Computed properties of Cs2CuMnI3Cl3 (Fmm2)

This crystal was modelled from Cs2CuMnCl6 (I4/mmm) by replacing 50% of the Cl by I in an ordered pattern.

Method
Structure relaxed by r2SCAN in our DFT code. Also run on that structure: the hybrid HSE06 (our DFT code). Relaxed separately: PBEsol (our DFT code).

Computing times, on virtual CPUs of a shared AMD EPYC server
Method | k-points | One run
r2SCAN (our DFT code) | 5×5×5 | 3.2 min on 2 CPUs
r2SCAN (VASP) | 5×5×5 | not given
PBEsol (our DFT code) | 5×5×5 | 3.4 min on 1 CPU
TM (VASP) | 5×5×5 | not given
r2SCAN+rVV10 (our DFT code) | 5×5×5 | 1.8 min on 2 CPUs
HSE06 (our DFT code) | 3×3×3 | 92 s on 4 CPUs
M06-SX (VASP) | 3×3×3 | not given
HSE06 (VASP) | 3×3×3 | not given
PBEsol+DMFT (w2dynamics) | 6×6×6 | not given
One run is the wall time to compute the 10-atom cell from scratch, at fixed geometry with those k-points, plus any analysis of its bands, orbitals and charges, which differs between methods. DMFT's k-points and times are for primitive cells, which can have fewer atoms, and one run covers its bands and all the iterations of its loop.

A machine-learned potential finds that this structure, once disturbed, distorts and gains at least 8 meV per atom. Spin-orbit coupling is left out of the properties listed below, though the crystal holds I. The formation energy's elemental references include the I2 molecule and antiferromagnetic fcc Mn. Bulk Cs2CuMnI3Cl3 was computed with parallel spins. At its relaxed geometry under PBEsol, the lower of two antiparallel starts ends about 100 meV per magnetic atom higher, and no other order was tried.

Properties
Property | r2SCAN | HSE06 | PBEsol
Band gap (eV) | 0.46 | 0.97 | 0.21
Formation energy (eV/atom) | −1.402 | n/a | −1.155
Spin moment per atom (μB) | 0.40 | 0.40 | 0.40
Volume per atom (Å³) | 34.11 | n/a | 31.74

In r2SCAN the valence edge is mainly I p; the conduction edge is mainly I p and Cu d. The hybrid M06-SX in the program VASP disagrees on the band gap, giving 1.23 eV. Dynamical mean-field theory (PBEsol+DMFT in w2dynamics; U = 6.8 eV and J = 0.76 eV on Mn d; a static U of 4 eV on Cl p and 3 eV on I p) describes the paramagnet at 600 K. Such results depend on U and J, and some true Mott insulators stay metals. The paramagnet is a metal whose carriers scatter off the localised d electrons of Mn, so no mass enhancement is given. It has unscreened d moments of up to 4.8 μB.

Stability
At 0 K, PBEsol finds a vibration that is very soft or unstable.

Structure
data_Cs2CuMnI3Cl3
_symmetry_space_group_name_H-M 'Fmm2'
_symmetry_Int_Tables_number 42
_cell_length_a 11.217
_cell_length_b 11.364
_cell_length_c 10.704
_cell_angle_alpha 90
_cell_angle_beta 90
_cell_angle_gamma 90
loop_
_atom_site_label
_atom_site_fract_x
_atom_site_fract_y
_atom_site_fract_z
I1 0 0 0.7711
Cl1 0 0 0.2324
Cl2 0 0.2029 0.4864
I2 0.2368 0 0.0122
Mn1 0 0 0.4689
Cu1 0 0 0.0136
Cs1 0.25 0.25 0.2584